Tb3FeAlS7 (P63)

The starting structure is Materials Project mp-1192254.

Method
VASP relaxed the atoms and the lattice in PBE, with PBE PAW potentials (Al, S, Fe_pv, Tb_3), a 520 eV cutoff, Gaussian smearing of 0.05 eV and 3×3×4 k-points along the computed cell's own vectors. The spins are collinear and spin–orbit coupling is left out, so no moment has an orbital part. An atom's moment is the part within a sphere round it, so the atoms' moments needn't add up to the cell's. In a test, such moments on V to Ni lay typically 0.2 to 0.4 μB from measured ordered moments. In a test, a search of spin orders like the one below ended with antiparallel spins for three in four known antiferromagnets, and with parallel ones for seven in eight ferromagnets.

Computing times, on virtual CPUs of a shared server
Method | k-points | Work | Runs | Total CPU time
PBE (VASP) | 3×3×4 | 1 cell of 24 atoms, relaxed | 8 | 2.6 h
A total includes any relaxation, mostly from another method's geometry, and further runs for band edges, spin states, other properties or references, whose cells and meshes can differ.

The 4f electrons of Tb are frozen in the core, as in Tb³⁺, so no computed moment includes theirs. By Hund's rules the free ion has 9 μB, from spin and orbit together, and a crystal's field can lower that. The PBE formation energy is against the pure elements, each relaxed by the same method. It includes the fitted corrections of Wang et al. (2021) that the Materials Project uses: −0.503 eV for each S. In a test on known compounds, such values lay typically 0.05 eV per atom from measured enthalpies, and over 0.18 in one case of ten. It doesn't show whether the crystal is stable against other compounds.

Results
Net spin moment of the 24-atom cell, without the 4f electrons of Tb: PBE gives 0.00 μB
Formation energy: PBE gives −1.854 eV/atom
Volume: PBE gives 20.55 Å³ per atom

In PBE the state given has antiparallel spins that cancel, and no gap or one of under 0.1 eV. Its spins started with sizes of 5 μB on Fe. The crystal was first relaxed from a start with parallel spins, and one other pattern of signs was then tried at that geometry. That lay 58 meV per atom of Fe below the first state, so it was relaxed in its turn and is the one given. The first had parallel spins, with a net moment of 8.00 μB for this cell. An order that wasn't tried may lie lower. The relaxation kept the symmetry of the atoms and their starting spins. Any distortions of under 0.02 Å were then averaged out.

Structure
The crystal is hexagonal (P63). Its 24-atom cell in JSON:
{"lattice_angstrom": [[9.6311, 0.0, 0.0], [-4.8155, 8.3408, 0.0], [0.0, 0.0, 6.1402]], "species": ["Al", "Al", "S", "S", "S", "S", "S", "S", "S", "S", "S", "S", "S", "S", "S", "S", "Fe", "Fe", "Tb", "Tb", "Tb", "Tb", "Tb", "Tb"], "fractional": [[0.3333, 0.6667, 0.1347], [0.6667, 0.3333, 0.6347], [0.3333, 0.6667, 0.4992], [0.6667, 0.3333, 0.9992], [0.09, 0.5204, 0.9812], [0.4796, 0.5695, 0.9812], [0.91, 0.4796, 0.4812], [0.4305, 0.91, 0.9812], [0.5204, 0.4305, 0.4812], [0.5695, 0.09, 0.4812], [0.1347, 0.2349, 0.2963], [0.7651, 0.8998, 0.2963], [0.8653, 0.7651, 0.7963], [0.1002, 0.8653, 0.2963], [0.2349, 0.1002, 0.7963], [0.8998, 0.1347, 0.7963], [0.0, 0.0, 0.0318], [0.0, 0.0, 0.5318], [0.3762, 0.1538, 0.211], [0.8462, 0.2223, 0.211], [0.6238, 0.8462, 0.711], [0.7777, 0.6238, 0.211], [0.1538, 0.7777, 0.711], [0.2223, 0.3762, 0.711]]}

Spin moments in μB, without the 4f electrons of Tb, in the same order of atoms:
PBE: 0.00 0.00 0.00 0.00 0.00 0.00 0.00 0.00 0.00 0.00 −0.01 −0.01 0.01 −0.01 0.01 0.01 3.02 −3.02 −0.02 −0.02 0.02 −0.02 0.02 0.02